Relaxed structures: GaAlO2

In GaAlO2, one O atom in 14 was replaced by N or F. All runs used one cell of 28 atoms, in which the atoms and the lattice relaxed.

GaAlO2 (R-3m), relaxed in r2SCAN+D4:
{"group": "R-3m", "cell": {"a": 2.792, "c": 18.14}, "sites": [["Al", "3b", 0, 0, 0.5], ["Ga", "3a", 0, 0, 0], ["O", "6c", 0, 0, 0.1127]]}

N substituting for O in GaAlO2 (R-3m), 1 in 14, relaxed in r2SCAN:
{"group": "R3", "cell": {"a": 7.472, "c": 18.015}, "sites": [["Al", "3a", 0, 0, 0.4999], ["Al", "9b", 0.0471, 0.8113, 0.164], ["Al", "9b", 0.1426, 0.4282, 0.5011], ["Ga", "3a", 0, 0, 0.0041], ["Ga", "9b", 0.0447, 0.8112, 0.6666], ["Ga", "9b", 0.1445, 0.4329, 0.9997], ["N", "3a", 0, 0, 0.1079], ["O", "3a", 0, 0, 0.8914], ["O", "9b", 0.0447, 0.8122, 0.7803], ["O", "9b", 0.0453, 0.8081, 0.5538], ["O", "9b", 0.1415, 0.4278, 0.8877], ["O", "9b", 0.1426, 0.4322, 0.1124]]}

N substituting for O in GaAlO2 (R-3m), 1 in 14, relaxed in PBEsol:
{"group": "R3", "cell": {"a": 7.488, "c": 18.041}, "sites": [["Al", "3a", 0, 0, 0.4999], ["Al", "9b", 0.0471, 0.8113, 0.1639], ["Al", "9b", 0.1425, 0.4281, 0.5012], ["Ga", "3a", 0, 0, 0.0041], ["Ga", "9b", 0.045, 0.8113, 0.6667], ["Ga", "9b", 0.1447, 0.4327, 0.9997], ["N", "3a", 0, 0, 0.1078], ["O", "3a", 0, 0, 0.8916], ["O", "9b", 0.0447, 0.8123, 0.7803], ["O", "9b", 0.0452, 0.808, 0.5538], ["O", "9b", 0.1417, 0.428, 0.8877], ["O", "9b", 0.1425, 0.4322, 0.1123]]}

N substituting for O in GaAlO2 (R-3m), 1 in 14, relaxed in r2SCAN+D4:
{"group": "R3", "cell": {"a": 7.446, "c": 17.972}, "sites": [["Al", "3a", 0, 0, 0.4999], ["Al", "9b", 0.0471, 0.8114, 0.164], ["Al", "9b", 0.1426, 0.4282, 0.5011], ["Ga", "3a", 0, 0, 0.004], ["Ga", "9b", 0.0449, 0.8111, 0.6667], ["Ga", "9b", 0.1444, 0.4327, 0.9997], ["N", "3a", 0, 0, 0.1078], ["O", "3a", 0, 0, 0.8914], ["O", "9b", 0.0447, 0.8122, 0.7801], ["O", "9b", 0.0452, 0.808, 0.5539], ["O", "9b", 0.1415, 0.4277, 0.8878], ["O", "9b", 0.1426, 0.4322, 0.1123]]}

N substituting for O in GaAlO2 (R-3m), 1 in 14, relaxed in HSE06:
{"group": "R3", "cell": {"a": 7.472, "c": 17.987}, "sites": [["Al", "3a", 0, 0, 0.5001], ["Al", "9b", 0.0479, 0.2389, 0.1655], ["Al", "9b", 0.1445, 0.7137, 0.5029], ["Ga", "3a", 0, 0, 0.9962], ["Ga", "9b", 0.0432, 0.233, 0.667], ["Ga", "9b", 0.1442, 0.7103, 0], ["N", "3a", 0, 0, 0.8925], ["O", "3a", 0, 0, 0.1078], ["O", "9b", 0.0436, 0.2344, 0.5544], ["O", "9b", 0.0468, 0.2387, 0.779], ["O", "9b", 0.1413, 0.7117, 0.1129], ["O", "9b", 0.1458, 0.7112, 0.8862]]}

F substituting for O in GaAlO2 (R-3m), 1 in 14, relaxed in r2SCAN:
{"group": "R3", "cell": {"a": 7.426, "c": 18.693}, "sites": [["Al", "3a", 0, 0, 0.4997], ["Al", "9b", 0.0456, 0.2397, 0.1688], ["Al", "9b", 0.1346, 0.7158, 0.4951], ["F", "3a", 0, 0, 0.8839], ["Ga", "3a", 0, 0, 0.0144], ["Ga", "9b", 0.0485, 0.2378, 0.6648], ["Ga", "9b", 0.1439, 0.7146, 0.9989], ["O", "3a", 0, 0, 0.1173], ["O", "9b", 0.0473, 0.2355, 0.7821], ["O", "9b", 0.0525, 0.241, 0.5524], ["O", "9b", 0.1395, 0.7145, 0.8863], ["O", "9b", 0.148, 0.7202, 0.1133]]}

F substituting for O in GaAlO2 (R-3m), 1 in 14, relaxed in PBEsol:
{"group": "R3", "cell": {"a": 7.447, "c": 18.721}, "sites": [["Al", "3a", 0, 0, 0.5003], ["Al", "9b", 0.0491, 0.8012, 0.1716], ["Al", "9b", 0.1393, 0.427, 0.4978], ["F", "3a", 0, 0, 0.1158], ["Ga", "3a", 0, 0, 0.9858], ["Ga", "9b", 0.0483, 0.811, 0.6677], ["Ga", "9b", 0.1443, 0.4289, 0.0017], ["O", "3a", 0, 0, 0.8827], ["O", "9b", 0.0478, 0.8061, 0.7803], ["O", "9b", 0.0539, 0.8149, 0.5536], ["O", "9b", 0.1449, 0.4256, 0.1142], ["O", "9b", 0.1452, 0.4311, 0.8848]]}

F substituting for O in GaAlO2 (R-3m), 1 in 14, relaxed in r2SCAN+D4:
{"group": "R3", "cell": {"a": 7.401, "c": 18.634}, "sites": [["Al", "3a", 0, 0, 0.4997], ["Al", "9b", 0.0456, 0.2396, 0.1688], ["Al", "9b", 0.1346, 0.7158, 0.4951], ["F", "3a", 0, 0, 0.8839], ["Ga", "3a", 0, 0, 0.0141], ["Ga", "9b", 0.0484, 0.2378, 0.6649], ["Ga", "9b", 0.1438, 0.7145, 0.9989], ["O", "3a", 0, 0, 0.1172], ["O", "9b", 0.0473, 0.2355, 0.7818], ["O", "9b", 0.0525, 0.2411, 0.5525], ["O", "9b", 0.1394, 0.7146, 0.8864], ["O", "9b", 0.148, 0.7203, 0.1131]]}
